Relaxed structures: Rb6K6Pd6SiC11

A second Si atom was put on C sites at different distances from the first, in Si-doped RbKPdC2. All runs used one cell of 30 atoms, in which the atoms and the lattice relaxed.

Rb6K6Pd6SiC11 (P31m), relaxed in HSE06:
{"group": "P31m", "cell": {"a": 9.257, "c": 10.837}, "sites": [["C", "1a", 0, 0, 0.475], ["C", "1a", 0, 0, 0.8288], ["C", "1a", 0, 0, 0.9434], ["C", "2b", "1/3", "2/3", 0.3273], ["C", "2b", "1/3", "2/3", 0.4438], ["C", "2b", "1/3", "2/3", 0.8272], ["C", "2b", "1/3", "2/3", 0.9438], ["K", "3c", 0, 0.6385, 0.278], ["K", "3c", 0, 0.6656, 0.7745], ["Pd", "1a", 0, 0, 0.1238], ["Pd", "1a", 0, 0, 0.651], ["Pd", "2b", "1/3", "2/3", 0.1358], ["Pd", "2b", "1/3", "2/3", 0.637], ["Rb", "3c", 0, 0.3326, 0.508], ["Rb", "3c", 0, 0.3351, 0.9957], ["Si", "1a", 0, 0, 0.3226]]}

Rb6K6Pd6SiC11 (P31m), relaxed in PBEsol:
{"group": "P31m", "cell": {"a": 9.118, "c": 10.751}, "sites": [["C", "1a", 0, 0, 0.4789], ["C", "1a", 0, 0, 0.8306], ["C", "1a", 0, 0, 0.947], ["C", "2b", "1/3", "2/3", 0.3253], ["C", "2b", "1/3", "2/3", 0.4441], ["C", "2b", "1/3", "2/3", 0.8252], ["C", "2b", "1/3", "2/3", 0.9441], ["K", "3c", 0, 0.6396, 0.275], ["K", "3c", 0, 0.6647, 0.774], ["Pd", "1a", 0, 0, 0.1254], ["Pd", "1a", 0, 0, 0.6538], ["Pd", "2b", "1/3", "2/3", 0.1348], ["Pd", "2b", "1/3", "2/3", 0.636], ["Rb", "3c", 0, 0.3332, 0.5088], ["Rb", "3c", 0, 0.3348, 0.9971], ["Si", "1a", 0, 0, 0.3247]]}

Rb6K6Pd6SiC11 (P31m), relaxed in r2SCAN:
{"group": "P31m", "cell": {"a": 9.193, "c": 10.816}, "sites": [["C", "1a", 0, 0, 0.4762], ["C", "1a", 0, 0, 0.8294], ["C", "1a", 0, 0, 0.9445], ["C", "2b", "1/3", "2/3", 0.3264], ["C", "2b", "1/3", "2/3", 0.4437], ["C", "2b", "1/3", "2/3", 0.8263], ["C", "2b", "1/3", "2/3", 0.9436], ["K", "3c", 0, 0.6383, 0.2767], ["K", "3c", 0, 0.6653, 0.776], ["Pd", "1a", 0, 0, 0.1245], ["Pd", "1a", 0, 0, 0.6518], ["Pd", "2b", "1/3", "2/3", 0.1352], ["Pd", "2b", "1/3", "2/3", 0.6366], ["Rb", "3c", 0, 0.3338, 0.5082], ["Rb", "3c", 0, 0.3348, 0.9958], ["Si", "1a", 0, 0, 0.3231]]}

Rb3K3Pd3SiC5 (P31m), close pair, relaxed in HSE06:
{"group": "P31m", "cell": {"a": 9.307, "c": 11.223}, "sites": [["C", "1a", 0, 0, 0.8279], ["C", "1a", 0, 0, 0.9373], ["C", "2b", "1/3", "2/3", 0.3303], ["C", "2b", "1/3", "2/3", 0.4432], ["C", "2b", "1/3", "2/3", 0.8308], ["C", "2b", "1/3", "2/3", 0.9438], ["K", "3c", 0, 0.6428, 0.2747], ["K", "3c", 0, 0.6652, 0.779], ["Pd", "1a", 0, 0, 0.106], ["Pd", "1a", 0, 0, 0.6598], ["Pd", "2b", "1/3", "2/3", 0.1375], ["Pd", "2b", "1/3", "2/3", 0.6409], ["Rb", "3c", 0, 0.3376, 0.002], ["Rb", "3c", 0, 0.3567, 0.509], ["Si", "1a", 0, 0, 0.2936], ["Si", "1a", 0, 0, 0.4716]]}

Rb3K3Pd3SiC5 (P31m), close pair, relaxed in PBEsol:
{"group": "P31m", "cell": {"a": 9.164, "c": 11.123}, "sites": [["C", "1a", 0, 0, 0.8308], ["C", "1a", 0, 0, 0.9418], ["C", "2b", "1/3", "2/3", 0.3278], ["C", "2b", "1/3", "2/3", 0.4431], ["C", "2b", "1/3", "2/3", 0.8283], ["C", "2b", "1/3", "2/3", 0.9438], ["K", "3c", 0, 0.6431, 0.2719], ["K", "3c", 0, 0.6642, 0.7773], ["Pd", "1a", 0, 0, 0.1089], ["Pd", "1a", 0, 0, 0.6642], ["Pd", "2b", "1/3", "2/3", 0.136], ["Pd", "2b", "1/3", "2/3", 0.6392], ["Rb", "3c", 0, 0.3372, 0.0029], ["Rb", "3c", 0, 0.3566, 0.5108], ["Si", "1a", 0, 0, 0.2968], ["Si", "1a", 0, 0, 0.4759]]}

Rb3K3Pd3SiC5 (P31m), close pair, relaxed in r2SCAN:
{"group": "P31m", "cell": {"a": 9.242, "c": 11.2}, "sites": [["C", "1a", 0, 0, 0.8296], ["C", "1a", 0, 0, 0.9395], ["C", "2b", "1/3", "2/3", 0.3286], ["C", "2b", "1/3", "2/3", 0.4422], ["C", "2b", "1/3", "2/3", 0.8293], ["C", "2b", "1/3", "2/3", 0.9432], ["K", "3c", 0, 0.6414, 0.2732], ["K", "3c", 0, 0.6649, 0.7795], ["Pd", "1a", 0, 0, 0.1079], ["Pd", "1a", 0, 0, 0.6618], ["Pd", "2b", "1/3", "2/3", 0.1362], ["Pd", "2b", "1/3", "2/3", 0.6404], ["Rb", "3c", 0, 0.3371, 0.0017], ["Rb", "3c", 0, 0.358, 0.5108], ["Si", "1a", 0, 0, 0.2954], ["Si", "1a", 0, 0, 0.4737]]}

Rb3K3Pd3SiC5 (P31m), middle pair, relaxed in HSE06:
{"group": "P31m", "cell": {"a": 9.326, "c": 11.2}, "sites": [["C", "1a", 0, 0, 0.4671], ["C", "1a", 0, 0, 0.7982], ["C", "2b", "1/3", "2/3", 0.3313], ["C", "2b", "1/3", "2/3", 0.4446], ["C", "2b", "1/3", "2/3", 0.8306], ["C", "2b", "1/3", "2/3", 0.9438], ["K", "3c", 0, 0.6377, 0.2825], ["K", "3c", 0, 0.6693, 0.7685], ["Pd", "1a", 0, 0, 0.1327], ["Pd", "1a", 0, 0, 0.6328], ["Pd", "2b", "1/3", "2/3", 0.1399], ["Pd", "2b", "1/3", "2/3", 0.6394], ["Rb", "3c", 0, 0.3344, 0.5101], ["Rb", "3c", 0, 0.3604, 0.0017], ["Si", "1a", 0, 0, 0.3215], ["Si", "1a", 0, 0, 0.9435]]}

Rb3K3Pd3SiC5 (P31m), middle pair, relaxed in PBEsol:
{"group": "P31m", "cell": {"a": 9.177, "c": 11.106}, "sites": [["C", "1a", 0, 0, 0.4714], ["C", "1a", 0, 0, 0.801], ["C", "2b", "1/3", "2/3", 0.3285], ["C", "2b", "1/3", "2/3", 0.4441], ["C", "2b", "1/3", "2/3", 0.8277], ["C", "2b", "1/3", "2/3", 0.9433], ["K", "3c", 0, 0.6388, 0.2789], ["K", "3c", 0, 0.6684, 0.7685], ["Pd", "1a", 0, 0, 0.1362], ["Pd", "1a", 0, 0, 0.6363], ["Pd", "2b", "1/3", "2/3", 0.1379], ["Pd", "2b", "1/3", "2/3", 0.6375], ["Rb", "3c", 0, 0.335, 0.511], ["Rb", "3c", 0, 0.3592, 0.0044], ["Si", "1a", 0, 0, 0.3244], ["Si", "1a", 0, 0, 0.9477]]}

Rb3K3Pd3SiC5 (P31m), middle pair, relaxed in r2SCAN:
{"group": "P31m", "cell": {"a": 9.261, "c": 11.177}, "sites": [["C", "1a", 0, 0, 0.466], ["C", "1a", 0, 0, 0.7968], ["C", "2b", "1/3", "2/3", 0.3306], ["C", "2b", "1/3", "2/3", 0.4446], ["C", "2b", "1/3", "2/3", 0.8297], ["C", "2b", "1/3", "2/3", 0.9437], ["K", "3c", 0, 0.6376, 0.2817], ["K", "3c", 0, 0.6675, 0.7694], ["Pd", "1a", 0, 0, 0.1314], ["Pd", "1a", 0, 0, 0.6316], ["Pd", "2b", "1/3", "2/3", 0.1398], ["Pd", "2b", "1/3", "2/3", 0.639], ["Rb", "3c", 0, 0.3354, 0.5103], ["Rb", "3c", 0, 0.36, 0.0053], ["Si", "1a", 0, 0, 0.3199], ["Si", "1a", 0, 0, 0.9427]]}

Rb3K3Pd3SiC5 (P3), far pair, relaxed in HSE06:
{"group": "P3", "cell": {"a": 9.371, "c": 11.054}, "sites": [["C", "1a", 0, 0, 0.3204], ["C", "1a", 0, 0, 0.4349], ["C", "1a", 0, 0, 0.8201], ["C", "1a", 0, 0, 0.9347], ["C", "1b", "1/3", "2/3", 0.4801], ["C", "1b", "1/3", "2/3", 0.8346], ["C", "1b", "1/3", "2/3", 0.9477], ["C", "1c", "2/3", "1/3", 0.481], ["C", "1c", "2/3", "1/3", 0.8356], ["C", "1c", "2/3", "1/3", 0.9487], ["K", "3d", 0.0002, 0.6696, 0.7676], ["K", "3d", 0.305, 0.305, 0.2695], ["Pd", "1a", 0, 0, 0.1266], ["Pd", "1a", 0, 0, 0.6299], ["Pd", "1b", "1/3", "2/3", 0.1285], ["Pd", "1b", "1/3", "2/3", 0.6562], ["Pd", "1c", "2/3", "1/3", 0.1295], ["Pd", "1c", "2/3", "1/3", 0.6572], ["Rb", "3d", 0, 0.3347, 0.5131], ["Rb", "3d", 0.3336, 0.0001, 0.9894], ["Si", "1b", "1/3", "2/3", 0.3291], ["Si", "1c", "2/3", "1/3", 0.33]]}

Rb3K3Pd3SiC5 (P3), far pair, relaxed in PBEsol:
{"group": "P3", "cell": {"a": 9.22, "c": 10.976}, "sites": [["C", "1a", 0, 0, 0.3178], ["C", "1a", 0, 0, 0.4345], ["C", "1a", 0, 0, 0.8175], ["C", "1a", 0, 0, 0.9344], ["C", "1b", "1/3", "2/3", 0.484], ["C", "1b", "1/3", "2/3", 0.8362], ["C", "1b", "1/3", "2/3", 0.9512], ["C", "1c", "2/3", "1/3", 0.4849], ["C", "1c", "2/3", "1/3", 0.8371], ["C", "1c", "2/3", "1/3", 0.952], ["K", "3d", 0.0001, 0.6704, 0.7668], ["K", "3d", 0.3066, 0.3066, 0.2626], ["Pd", "1a", 0, 0, 0.1249], ["Pd", "1a", 0, 0, 0.6283], ["Pd", "1b", "1/3", "2/3", 0.1298], ["Pd", "1b", "1/3", "2/3", 0.6589], ["Pd", "1c", "2/3", "1/3", 0.1307], ["Pd", "1c", "2/3", "1/3", 0.6597], ["Rb", "3d", 0.0001, 0.3335, 0.5131], ["Rb", "3d", 0.3337, 0.0001, 0.9904], ["Si", "1b", "1/3", "2/3", 0.331], ["Si", "1c", "2/3", "1/3", 0.3318]]}

Rb3K3Pd3SiC5 (P3), far pair, relaxed in r2SCAN:
{"group": "P3", "cell": {"a": 9.304, "c": 11.036}, "sites": [["C", "1a", 0, 0, 0.3188], ["C", "1a", 0, 0, 0.434], ["C", "1a", 0, 0, 0.8185], ["C", "1a", 0, 0, 0.9339], ["C", "1b", "1/3", "2/3", 0.4823], ["C", "1b", "1/3", "2/3", 0.8361], ["C", "1b", "1/3", "2/3", 0.9498], ["C", "1c", "2/3", "1/3", 0.483], ["C", "1c", "2/3", "1/3", 0.8367], ["C", "1c", "2/3", "1/3", 0.9504], ["K", "3d", 0.0001, 0.6698, 0.7688], ["K", "3d", 0.3059, 0.3058, 0.264], ["Pd", "1a", 0, 0, 0.1251], ["Pd", "1a", 0, 0, 0.6292], ["Pd", "1b", "1/3", "2/3", 0.1301], ["Pd", "1b", "1/3", "2/3", 0.6579], ["Pd", "1c", "2/3", "1/3", 0.1308], ["Pd", "1c", "2/3", "1/3", 0.6586], ["Rb", "3d", 0, 0.3328, 0.5133], ["Rb", "3d", 0.3337, 0, 0.9894], ["Si", "1b", "1/3", "2/3", 0.3305], ["Si", "1c", "2/3", "1/3", 0.3312]]}

RbKPdC2 (P31m), relaxed in HSE06:
{"group": "P31m", "cell": {"a": 9.167, "c": 5.282}, "sites": [["C", "1a", 0, 0, 0.0987], ["C", "1a", 0, 0, 0.3365], ["C", "2b", "1/3", "2/3", 0.1063], ["C", "2b", "1/3", "2/3", 0.3441], ["K", "3c", 0, 0.6662, 0.4458], ["Pd", "1a", 0, 0, 0.7164], ["Pd", "2b", "1/3", "2/3", 0.7238], ["Rb", "3c", 0, 0.333, 0.0063]]}

RbKPdC2 (P31m), relaxed in PBEsol:
{"group": "P31m", "cell": {"a": 9.032, "c": 5.239}, "sites": [["C", "1a", 0, 0, 0.6582], ["C", "1a", 0, 0, 0.9005], ["C", "2b", "1/3", "2/3", 0.655], ["C", "2b", "1/3", "2/3", 0.8972], ["K", "3c", 0, 0.6665, 0.5528], ["Pd", "1a", 0, 0, 0.2804], ["Pd", "2b", "1/3", "2/3", 0.2772], ["Rb", "3c", 0, 0.3332, 0.9956]]}

RbKPdC2 (P31m), relaxed in r2SCAN:
{"group": "P31m", "cell": {"a": 9.104, "c": 5.271}, "sites": [["C", "1a", 0, 0, 0.1012], ["C", "1a", 0, 0, 0.3406], ["C", "2b", "1/3", "2/3", 0.1042], ["C", "2b", "1/3", "2/3", 0.3435], ["K", "3c", 0, 0.3335, 0.4437], ["Pd", "1a", 0, 0, 0.7196], ["Pd", "2b", "1/3", "2/3", 0.7225], ["Rb", "3c", 0, 0.6668, 0.0079]]}
